Al5P3NSb (R3m)

Al5P3NSb was derived from Al5P3AsSb (R3m; itself made from AlP by substitution) by replacing As by N.

Method
We optimised the atoms and lattice with plane-wave r2SCAN in our DFT code, keeping the symmetry. For comparison we relaxed it with PBEsol (our DFT code) and the machine-learned potential PET-OMat-S.

Computing times, on virtual CPUs of a shared AMD EPYC server
Method | k-points | One run
r2SCAN (our DFT code) | 9×9×9 | 1.8 min on 1 CPU
PBEsol (our DFT code) | 9×9×9 | 64 s on 1 CPU
r2SCAN+SOC (our DFT code) | 9×9×9 | 1.8 min on 2 CPUs
HSE06 (VASP) | 8×8×8 | not given
PET-OMat-S | n/a | under 1 s on 1 CPU
One run is the wall time to compute the 10-atom cell from scratch, at fixed geometry with those k-points, plus any analysis of its bands, orbitals and charges, which differs between methods. HSE06 (VASP) takes its exact exchange from every second k-point along each axis.

A machine-learned potential finds that this structure, once disturbed, distorts and gains at least 77 meV per atom. The formation energy's elemental references include orthorhombic P. The density of states is a broadened average over interpolated bands, and can be 20% or more from the value at the Fermi level itself.

Structure
The crystal is trigonal (R3m). Its primitive cell in extended XYZ format, in Å:
10
Lattice="-3.8066 0 0 1.9033 -3.2966 0 1.9033 1.0989 15.8786" pbc="T T T"
Al 0 -2.198 15.263
Al 1.903 -1.099 12.941
Al 0 0 9.713
Al 0 -2.198 6.52
Al -1.903 -1.099 3.342
P 0 0 12.071
P 0 -2.198 8.877
P -1.903 -1.099 5.688
N 1.903 -1.099 14.827
Sb 0 0 2.06

Stability
At 0 K, r2SCAN finds no imaginary vibration at the zone centre, though PET-OMat-S finds it unstable, with imaginary vibration in a supercell of 40 atoms (down to 107i cm⁻¹).

Properties
Formation energy (eV/atom): r2SCAN gives −0.503, PBEsol gives −0.378, PET-OMat-S gives −0.414
Volume per atom (Å³): r2SCAN gives 19.93, PBEsol gives 19.75, PET-OMat-S gives 20.15
Bulk modulus (GPa): PET-OMat-S gives 76
Density of states at E_F (states/eV per atom): r2SCAN gives 0.09, PBEsol gives 0.08
Highest phonon at Γ (cm⁻¹): r2SCAN gives 686, PBEsol gives 656, PET-OMat-S gives 643

It has no band gap in r2SCAN. It has none in HSE06 either.